Relaxed structures: CdHgZn2S4

In CdHgZn2S4, every S atom was replaced by Se or Te. Each began in the structure of CdHgZn2S4, and the atoms and the lattice relaxed within its symmetry.

CdHgZn2S4 (P3m1), relaxed in r2SCAN (our DFT code):
{"group": "P3m1", "cell": {"a": 3.965, "c": 13.226}, "sites": [["Cd", "1b", "1/3", "2/3", 0.4923], ["Hg", "1c", "2/3", "1/3", 0.7654], ["S", "1b", "1/3", "2/3", 0.1865], ["S", "1b", "1/3", "2/3", 0.6828], ["S", "1c", "2/3", "1/3", 0.416], ["S", "1c", "2/3", "1/3", 0.9563], ["Zn", "1b", "1/3", "2/3", 0.0101], ["Zn", "1c", "2/3", "1/3", 0.2405]]}

CdHgZn2S4 (P3m1), relaxed in TM (VASP):
{"group": "P3m1", "cell": {"a": 3.94, "c": 13.254}, "sites": [["Cd", "1b", "1/3", "2/3", 0.4926], ["Hg", "1c", "2/3", "1/3", 0.7672], ["S", "1b", "1/3", "2/3", 0.1861], ["S", "1b", "1/3", "2/3", 0.6818], ["S", "1c", "2/3", "1/3", 0.4144], ["S", "1c", "2/3", "1/3", 0.957], ["Zn", "1b", "1/3", "2/3", 0.0105], ["Zn", "1c", "2/3", "1/3", 0.2404]]}

CdHgZn2Se4 (P3m1), relaxed in r2SCAN (our DFT code):
{"group": "P3m1", "cell": {"a": 4.156, "c": 13.829}, "sites": [["Cd", "1b", "1/3", "2/3", 0.493], ["Hg", "1c", "2/3", "1/3", 0.7637], ["Se", "1b", "1/3", "2/3", 0.1868], ["Se", "1b", "1/3", "2/3", 0.6836], ["Se", "1c", "2/3", "1/3", 0.418], ["Se", "1c", "2/3", "1/3", 0.9549], ["Zn", "1b", "1/3", "2/3", 0.0089], ["Zn", "1c", "2/3", "1/3", 0.2411]]}

CdHgZn2Se4 (P3m1), relaxed in TM (VASP):
{"group": "P3m1", "cell": {"a": 4.127, "c": 13.794}, "sites": [["Cd", "1b", "1/3", "2/3", 0.4934], ["Hg", "1c", "2/3", "1/3", 0.7666], ["Se", "1b", "1/3", "2/3", 0.1865], ["Se", "1b", "1/3", "2/3", 0.684], ["Se", "1c", "2/3", "1/3", 0.4154], ["Se", "1c", "2/3", "1/3", 0.957], ["Zn", "1b", "1/3", "2/3", 0.0096], ["Zn", "1c", "2/3", "1/3", 0.2375]]}

CdHgZn2Te4 (P3m1), relaxed in r2SCAN (our DFT code):
{"group": "P3m1", "cell": {"a": 4.462, "c": 14.803}, "sites": [["Cd", "1b", "1/3", "2/3", 0.495], ["Hg", "1c", "2/3", "1/3", 0.7611], ["Te", "1b", "1/3", "2/3", 0.1865], ["Te", "1b", "1/3", "2/3", 0.6855], ["Te", "1c", "2/3", "1/3", 0.4214], ["Te", "1c", "2/3", "1/3", 0.9514], ["Zn", "1b", "1/3", "2/3", 0.0067], ["Zn", "1c", "2/3", "1/3", 0.2424]]}

CdHgZn2Se4 (P3m1), held on the lattice of CdHgZn2S4, relaxed in r2SCAN (our DFT code):
{"group": "P3m1", "cell": {"a": 3.965, "c": 13.227}, "sites": [["Cd", "1b", "1/3", "2/3", 0.4938], ["Hg", "1c", "2/3", "1/3", 0.7673], ["Se", "1b", "1/3", "2/3", 0.1867], ["Se", "1b", "1/3", "2/3", 0.6827], ["Se", "1c", "2/3", "1/3", 0.4154], ["Se", "1c", "2/3", "1/3", 0.9572], ["Zn", "1b", "1/3", "2/3", 0.0084], ["Zn", "1c", "2/3", "1/3", 0.2385]]}
